Crystal record: Li4AuCu3 (Pmm2)

This crystal was derived from Ca4AuCu3 (Pmm2) by replacing Ca by Li.

How was it computed?
Structure relaxed by r2SCAN in the program VASP. Relaxed separately: the machine-learned potential PET-OMat-S.

Computing times, on virtual CPUs of a shared Intel Xeon server
Method | k-points | One run
r2SCAN (VASP) | 11×10×4 | not given
r2SCAN (GPAW) | 11×10×4 | 2.6 min on 8 CPUs
MS0 (VASP) | 11×10×4 | not given
PET-OMat-S | n/a | under 1 s on 1 CPU
One run is the wall time to compute the 8-atom cell from scratch, at fixed geometry with those k-points, plus any analysis of its bands, orbitals and charges, which differs between methods.

The cell's proportions changed by 54% as it relaxed. A machine-learned potential finds that this structure, once disturbed, distorts and gains at least 34 meV per atom. The density of states is a broadened average over interpolated bands, and can be 20% or more from the value at the Fermi level itself.

What does the calculation predict?
Property | Method and value
Formation energy (eV/atom) | r2SCAN gives −0.091, PET-OMat-S gives −0.125
Volume per atom (Å³) | r2SCAN gives 13.99, PET-OMat-S gives 14.21
Density of states at E_F (states/eV per atom) | r2SCAN gives 0.27

It has no band gap in r2SCAN. Local-orbital LDA in the program SIESTA disagrees on the volume per atom, giving 12.95 Å³.

What is known of its stability?
At 0 K, PET-OMat-S finds it unstable, with imaginary vibration at the zone centre (down to 38i cm⁻¹).

Where are the atoms?
The crystal is orthorhombic (Pmm2). Its primitive cell in extended XYZ format, in Å:
8
Lattice="2.618 0 0 0 4.2917 0 0 0 9.9642" pbc="T T T"
Li 0 0 9.716
Li 0 2.146 3.112
Li 1.309 0 4.76
Li 1.309 2.146 8.043
Cu 0 0 7.014
Cu 0 2.146 5.791
Cu 1.309 0 2.219
Au 1.309 2.146 0.695